Monoclinic SrZrPdTe3 from first principles

The starting structure is a calculated one from the Alexandria database (agm005039541).

We optimised the atoms and lattice with plane-wave r2SCAN in VASP, keeping the symmetry. For comparison we relaxed it with PBEsol (GPAW) and the machine-learned potential PET-OMAD-S+D3(BJ).

Computing times, on virtual CPUs of a shared AMD EPYC server
Method | k-points | One run
r2SCAN (VASP) | 3×6×3 | not given
r2SCAN (GPAW) | 3×6×3 | 19 min on 8 CPUs
PBEsol (GPAW) | 3×6×3 | 2.5 min on 4 CPUs
revTPSS (VASP) | 3×6×3 | not given
HSE06 (VASP) | 2×4×2 | not given
PET-OMAD-S+D3(BJ) | n/a | under 1 s on 1 CPU
One run is the wall time to compute the 12-atom cell from scratch, at fixed geometry with those k-points, plus any analysis of its bands, orbitals and charges, which differs between methods.

Formation energy (eV/atom): r2SCAN gives −1.246, PBEsol gives −1.093, PET-OMAD-S+D3(BJ) gives −1.085
Volume per atom (Å³): r2SCAN gives 28.30, PBEsol gives 26.83, PET-OMAD-S+D3(BJ) gives 25.43
Bulk modulus (GPa): PBEsol gives 51, PET-OMAD-S+D3(BJ) gives 56
Shear modulus (GPa): PBEsol gives 25, PET-OMAD-S+D3(BJ) gives 28
Debye temperature from elasticity (K): PBEsol gives 212, PET-OMAD-S+D3(BJ) gives 222
Highest TO phonon at Γ (cm⁻¹): PBEsol gives 226, PET-OMAD-S+D3(BJ) gives 234

It has no band gap in r2SCAN.

At 0 K, PBEsol finds no imaginary vibration at the zone centre.

The crystal is monoclinic, P21/m (No. 11), with a = 8.156 Å, b = 4.179 Å, c = 10.466 Å, β = 107.8°. Its sites are Sr 2e (0.247, 3/4, 0.2037); Zr 2e (0.208, 1/4, 0.6845); Pd 2e (0.588, 1/4, 0.1082); Te 2e (0.567, 1/4, 0.3572), 2e (0.227, 1/4, 0.9555), 2e (0.069, 1/4, 0.3746).